Relaxed structures: Ti2Fe4SnC

Biaxial strain was applied to Ti2Fe4SnC in the (100) plane. Positive strain is tensile. Indices refer to the conventional cell of the ordered crystal (P4/mmm). On the cubic axes of the simpler crystal in which C and Sn aren't told apart, (100) is of the type {110}. The atoms and the rest of the lattice relaxed, so that the only stress is the imposed one.

Ti2Fe4SnC (P4/mmm), -1.2% biaxial strain in the (100) plane, relaxed in LDA:
{"group": "Pmmm", "cell": {"a": 3.889, "b": 3.985, "c": 5.666}, "sites": [["C", "1c", 0, 0, 0.5], ["Fe", "2r", 0, 0.5, 0.2743], ["Fe", "2s", 0.5, 0, 0.2763], ["Sn", "1f", 0.5, 0.5, 0], ["Ti", "1a", 0, 0, 0], ["Ti", "1h", 0.5, 0.5, 0.5]]}

Ti2Fe4SnC (P4/mmm), -2.4% biaxial strain in the (100) plane, relaxed in LDA:
{"group": "Pmmm", "cell": {"a": 3.842, "b": 4.033, "c": 5.597}, "sites": [["C", "1c", 0, 0, 0.5], ["Fe", "2r", 0, 0.5, 0.2732], ["Fe", "2s", 0.5, 0, 0.2766], ["Sn", "1f", 0.5, 0.5, 0], ["Ti", "1a", 0, 0, 0], ["Ti", "1h", 0.5, 0.5, 0.5]]}

Ti2Fe4SnC (P4/mmm), -3.6% biaxial strain in the (100) plane, relaxed in LDA:
{"group": "Pmmm", "cell": {"a": 3.795, "b": 4.08, "c": 5.529}, "sites": [["C", "1c", 0, 0, 0.5], ["Fe", "2r", 0, 0.5, 0.2725], ["Fe", "2s", 0.5, 0, 0.2769], ["Sn", "1f", 0.5, 0.5, 0], ["Ti", "1a", 0, 0, 0], ["Ti", "1h", 0.5, 0.5, 0.5]]}

Ti2Fe4SnC (P4/mmm), -3.6% biaxial strain in the (100) plane, other dimensions held, relaxed in LDA:
{"group": "Pmmm", "cell": {"a": 3.795, "b": 3.937, "c": 5.529}, "sites": [["C", "1c", 0, 0, 0.5], ["Fe", "2r", 0, 0.5, 0.2739], ["Fe", "2s", 0.5, 0, 0.2762], ["Sn", "1f", 0.5, 0.5, 0], ["Ti", "1a", 0, 0, 0], ["Ti", "1h", 0.5, 0.5, 0.5]]}
